SnGe2ZnO4 (Pmm2)

SnGe2ZnO4 was derived from Sn3ZnO4 (Pmm2; itself made from SnO by substitution) by replacing 66.7% of the Sn by Ge in an ordered pattern.

Method
Structure relaxed by rVV10 in our DFT code. Also run on that structure: the hybrid HSE06@PBE (GPAW) and mBJ (VASP).

Computing times, on virtual CPUs of a shared Intel Xeon (Granite Rapids) server
Method | k-points | One run
rVV10 (our DFT code) | 7×4×6 | 2.1 min on 1 CPU
mBJ (VASP) | 7×4×6 | not given
HSE06@PBE (GPAW) | 4×2×3 | not given
One run is the wall time to compute the 8-atom cell from scratch, at fixed geometry with those k-points, plus any analysis of its bands, orbitals and charges, which differs between methods.

A machine-learned potential finds that this structure, once disturbed, distorts and gains at least 60 meV per atom. In rVV10, the valence edge lies off the points of symmetry and was only roughly located, which at times puts the hole mass 10% or more off. The geometry comes from the rVV10 functional, which tends to make lattice constants too large, by up to about 3%.

Structure
The crystal is orthorhombic (Pmm2). Its primitive cell in extended XYZ format, in Å:
8
Lattice="3.5288 0 0 0 8.092 0 0 0 4.6308" pbc="T T T"
O 1.764 0 4.173
O 0 6.078 0.219
O 1.764 4.046 0.058
O 0 2.014 0.219
Zn 0 0 0.436
Ge 1.764 5.957 3.704
Ge 1.764 2.135 3.704
Sn 0 4.046 1.379

Zn has 4 O at 1.98 to 2.03 Å; Sn has 4 O at 2.20 to 2.34 Å; Ge has 4 O at 2.11 to 2.19 Å.

Properties
Property | rVV10 | HSE06@PBE | mBJ
Band gap (eV) | 1.31 | 1.99 | 1.82
Formation energy (eV/atom) | −1.232 | n/a | n/a
Volume per atom (Å³) | 16.53 | n/a | n/a
Harmonic-mean hole mass (m_e) | 0.92 | n/a | 1.12

In rVV10 the gap is indirect; the valence edge is mainly O p and Ge s.